Relaxed structures: Y3AlC

In Y3AlC, every Y atom was replaced by La, Gd or Lu. Each began in the structure of Y3AlC, and the atoms and the lattice relaxed within its symmetry.

Y3AlC (Pm-3m), relaxed in AM05 (VASP):
{"group": "Pm-3m", "cell": {"a": 4.839}, "sites": [["Al", "1a", 0, 0, 0], ["C", "1b", 0.5, 0.5, 0.5], ["Y", "3c", 0, 0.5, 0.5]]}

Y3AlC (Pm-3m), relaxed in r2SCAN-L (VASP):
{"group": "Pm-3m", "cell": {"a": 4.866}, "sites": [["Al", "1a", 0, 0, 0], ["C", "1b", 0.5, 0.5, 0.5], ["Y", "3c", 0, 0.5, 0.5]]}

Y3AlC (Pm-3m), relaxed in HSE06 (our DFT code):
{"group": "Pm-3m", "cell": {"a": 4.881}, "sites": [["Al", "1a", 0, 0, 0], ["C", "1b", 0.5, 0.5, 0.5], ["Y", "3c", 0, 0.5, 0.5]]}

Y3AlC (Pm-3m), relaxed in HSEsol (our DFT code):
{"group": "Pm-3m", "cell": {"a": 4.847}, "sites": [["Al", "1a", 0, 0, 0], ["C", "1b", 0.5, 0.5, 0.5], ["Y", "3c", 0, 0.5, 0.5]]}

La3AlC (Pm-3m), relaxed in r2SCAN-L (VASP):
{"group": "Pm-3m", "cell": {"a": 5.205}, "sites": [["Al", "1a", 0, 0, 0], ["C", "1b", 0.5, 0.5, 0.5], ["La", "3c", 0, 0.5, 0.5]]}

La3AlC (Pm-3m), relaxed in HSEsol (our DFT code):
{"group": "Pm-3m", "cell": {"a": 5.18}, "sites": [["Al", "1a", 0, 0, 0], ["C", "1b", 0.5, 0.5, 0.5], ["La", "3c", 0, 0.5, 0.5]]}

Gd3AlC (Pm-3m), spin-polarized, relaxed in PBEsol (our DFT code):
{"group": "Pm-3m", "cell": {"a": 4.873}, "sites": [["Al", "1a", 0, 0, 0], ["C", "1b", 0.5, 0.5, 0.5], ["Gd", "3c", 0, 0.5, 0.5]]}

Gd3AlC (Pm-3m), spin-polarized, relaxed in r2SCAN (our DFT code):
{"group": "Pm-3m", "cell": {"a": 4.939}, "sites": [["Al", "1a", 0, 0, 0], ["C", "1b", 0.5, 0.5, 0.5], ["Gd", "3c", 0, 0.5, 0.5]]}

Gd3AlC (Pm-3m), spin-polarized, relaxed in r2SCAN-L (VASP):
{"group": "Pm-3m", "cell": {"a": 4.924}, "sites": [["Al", "1a", 0, 0, 0], ["C", "1b", 0.5, 0.5, 0.5], ["Gd", "3c", 0, 0.5, 0.5]]}

Gd3AlC (Pm-3m), spin-polarized, relaxed in HSE06 (our DFT code):
{"group": "Pm-3m", "cell": {"a": 4.956}, "sites": [["Al", "1a", 0, 0, 0], ["C", "1b", 0.5, 0.5, 0.5], ["Gd", "3c", 0, 0.5, 0.5]]}

Gd3AlC (Pm-3m), spin-polarized, relaxed in HSEsol (our DFT code):
{"group": "Pm-3m", "cell": {"a": 4.915}, "sites": [["Al", "1a", 0, 0, 0], ["C", "1b", 0.5, 0.5, 0.5], ["Gd", "3c", 0, 0.5, 0.5]]}

Lu3AlC (Pm-3m), relaxed in PBEsol (our DFT code):
{"group": "Pm-3m", "cell": {"a": 4.681}, "sites": [["Al", "1a", 0, 0, 0], ["C", "1b", 0.5, 0.5, 0.5], ["Lu", "3c", 0, 0.5, 0.5]]}

Lu3AlC (Pm-3m), relaxed in AM05 (VASP):
{"group": "Pm-3m", "cell": {"a": 4.688}, "sites": [["Al", "1a", 0, 0, 0], ["C", "1b", 0.5, 0.5, 0.5], ["Lu", "3c", 0, 0.5, 0.5]]}

Lu3AlC (Pm-3m), relaxed in r2SCAN-L (VASP):
{"group": "Pm-3m", "cell": {"a": 4.72}, "sites": [["Al", "1a", 0, 0, 0], ["C", "1b", 0.5, 0.5, 0.5], ["Lu", "3c", 0, 0.5, 0.5]]}

Lu3AlC (Pm-3m), relaxed in HSEsol (our DFT code):
{"group": "Pm-3m", "cell": {"a": 4.71}, "sites": [["Al", "1a", 0, 0, 0], ["C", "1b", 0.5, 0.5, 0.5], ["Lu", "3c", 0, 0.5, 0.5]]}

Lu3AlC (Pm-3m), held on the lattice of Y3AlC, relaxed in PBEsol (our DFT code):
{"group": "Pm-3m", "cell": {"a": 4.838}, "sites": [["Al", "1a", 0, 0, 0], ["C", "1b", 0.5, 0.5, 0.5], ["Lu", "3c", 0, 0.5, 0.5]]}

Lu3AlC (Pm-3m), held on the lattice of Y3AlC, relaxed in r2SCAN (our DFT code):
{"group": "Pm-3m", "cell": {"a": 4.888}, "sites": [["Al", "1a", 0, 0, 0], ["C", "1b", 0.5, 0.5, 0.5], ["Lu", "3c", 0, 0.5, 0.5]]}

Lu3AlC (Pm-3m), held on the lattice of Y3AlC, relaxed in r2SCAN-L (VASP):
{"group": "Pm-3m", "cell": {"a": 4.866}, "sites": [["Al", "1a", 0, 0, 0], ["C", "1b", 0.5, 0.5, 0.5], ["Lu", "3c", 0, 0.5, 0.5]]}

Lu3AlC (Pm-3m), held on the lattice of Y3AlC, relaxed in HSE06 (our DFT code):
{"group": "Pm-3m", "cell": {"a": 4.881}, "sites": [["Al", "1a", 0, 0, 0], ["C", "1b", 0.5, 0.5, 0.5], ["Lu", "3c", 0, 0.5, 0.5]]}

Lu3AlC (Pm-3m), held on the lattice of Y3AlC, relaxed in HSEsol (our DFT code):
{"group": "Pm-3m", "cell": {"a": 4.848}, "sites": [["Al", "1a", 0, 0, 0], ["C", "1b", 0.5, 0.5, 0.5], ["Lu", "3c", 0, 0.5, 0.5]]}
